Relaxed structures: NiAu3

Films of NiAu3 with (111) faces were cut to different thicknesses. Each has the bulk's composition, and bare surfaces. The in-plane lattice was held at the bulk's, and all atoms relaxed.

The (111) surface of NiAu3 (Pm-3m), 4.6 Å film, relaxed in PBEsol (VASP):
8
Lattice="5.5838 0 0 -2.7919 4.8357 0 0 0 15.2796" pbc="T T F"
Au 0 1.61 6.412
Au -1.398 4.031 6.412
Au 1.398 4.031 6.412
Ni 2.792 1.612 6.764
Ni 0 3.224 8.515
Au 1.394 0.805 8.867
Au 4.19 0.805 8.867
Au 2.792 3.226 8.867

The (111) surface of NiAu3 (Pm-3m), 6.8 Å film, relaxed in PBEsol (VASP):
12
Lattice="5.5838 0 0 -2.7919 4.8357 0 0 0 17.5591" pbc="T T F"
Au 0 1.631 6.457
Au -1.379 4.02 6.457
Au 1.379 4.02 6.457
Ni 2.792 1.612 6.636
Au 1.396 0.806 8.78
Au 4.188 0.806 8.78
Ni 0 3.224 8.78
Au 2.792 3.224 8.78
Ni 0 0 10.923
Au -1.379 2.427 11.102
Au 1.379 2.427 11.102
Au 0 4.816 11.102

The (111) surface of NiAu3 (Pm-3m), 9.1 Å film, relaxed in PBEsol (VASP):
16
Lattice="5.5838 0 0 -2.7919 4.8357 0 0 0 19.8387" pbc="T T F"
Au 0 1.631 6.459
Au -1.379 4.02 6.459
Au 1.379 4.02 6.459
Ni 2.792 1.612 6.659
Au 1.386 0.8 8.786
Au 4.198 0.8 8.786
Ni 0 3.224 8.759
Au 2.792 3.235 8.786
Ni 0 0 11.079
Au -1.386 2.424 11.052
Au 1.386 2.424 11.052
Au 0 4.824 11.052
Ni 2.792 1.612 13.179
Au 0 1.593 13.38
Au -1.413 4.039 13.38
Au 1.413 4.039 13.38
